Relaxed structures: Ga2AlN2P

The amount of Zn in Ga2AlN2P was varied, by putting it in place of one Al atom (site 2 of 2) in cells of 36 and 24 atoms. In each cell the atoms and the lattice relaxed.

Ga2AlN2P (Cm), relaxed in SCAN (VASP):
{"group": "Cm", "cell": {"a": 12.66, "b": 3.37, "c": 8.056, "beta": 106.15}, "sites": [["Al", "2a", 0.1231, 0, 0.1978], ["Al", "2a", 0.4617, 0, 0.8743], ["Ga", "2a", 0.0632, 0, 0.6298], ["Ga", "2a", 0.2072, 0.5, 0.9284], ["Ga", "2a", 0.2728, 0.5, 0.5627], ["Ga", "2a", 0.3709, 0, 0.3031], ["N", "2a", 0.0977, 0.5, 0.0622], ["N", "2a", 0.1514, 0.5, 0.6809], ["N", "2a", 0.2511, 0, 0.4105], ["N", "2a", 0.4392, 0.5, 0.7437], ["P", "2a", 0.3221, 0, 0.0099], ["P", "2a", 0.4896, 0.5, 0.3466]]}

Zn substituting for Al (site 2 of 2) in Ga2AlN2P (Cm), 16.7% Zn, spin-polarized, relaxed in PBE (VASP):
36
Lattice="-2.2279 0 7.9017 -6.4379 -5.029 0.0395 6.4379 -5.029 -0.0395" pbc="T T T"
Ga 3.634 -6.726 0.545
Ga 3.634 -3.332 0.545
Ga -2.816 -5.029 0.586
Al 0.192 -8.365 0.998
Al 0.212 -5.029 0.994
Al 0.192 -1.692 0.998
N 0.218 -6.702 2.034
N 0.218 -3.356 2.034
N -6.228 -5.029 2.057
N -2.676 -8.374 2.518
N -2.667 -5.029 2.517
N -2.676 -1.684 2.518
Ga -1.626 -6.709 2.932
Ga 4.805 -5.029 2.883
Ga -1.626 -3.349 2.932
Ga 1.944 -6.688 3.421
Ga 1.944 -3.37 3.421
Ga -4.48 -5.029 3.488
N 1.832 -5.029 4.515
N -4.528 -6.71 4.692
N -4.528 -3.348 4.692
P -1.339 -6.699 5.165
P -7.773 -5.029 5.182
P -1.339 -3.359 5.165
Ga 0.145 -8.39 5.484
Ga 0.173 -5.029 5.479
Ga 0.145 -1.668 5.484
Zn 3.132 -5.029 6.334
Al -3.367 -6.703 6.375
Al -3.367 -3.355 6.375
N -3.355 -5.029 7.433
N -3.352 -8.257 7.51
N -3.352 -1.8 7.51
P -6.409 -6.698 7.813
P 0.064 -5.029 7.773
P -6.409 -3.36 7.813

Zn substituting for Al (site 2 of 2) in Ga2AlN2P (Cm), 25% Zn, relaxed in PBE (VASP):
24
Lattice="-6.4635 1.6557 0.022 -0.001 6.6187 0.0007 2.2139 3.3082 -7.9823" pbc="T T T"
Ga -0.59 4.977 -7.387
Ga -0.582 8.259 -7.388
Al -4.043 9.912 -6.956
Al -4.059 6.637 -6.934
N -4.048 4.954 -5.925
N -4.008 8.286 -5.88
N -0.469 4.96 -5.456
N -0.479 8.275 -5.456
Ga 0.586 3.302 -5.044
Ga 0.592 6.625 -5.029
Ga -2.274 4.969 -4.485
Ga -2.3 8.265 -4.497
N -2.392 6.615 -3.394
N -2.318 3.312 -3.235
P -5.605 4.97 -2.78
P -5.603 8.266 -2.778
Ga -4.077 3.301 -2.412
Ga -4.048 6.625 -2.438
Al -1.143 3.309 -1.523
Zn -1.079 6.622 -1.522
N -1.126 1.759 -0.378
N -1.12 4.861 -0.386
P -4.216 3.312 -0.1
P -4.175 6.618 -0.119
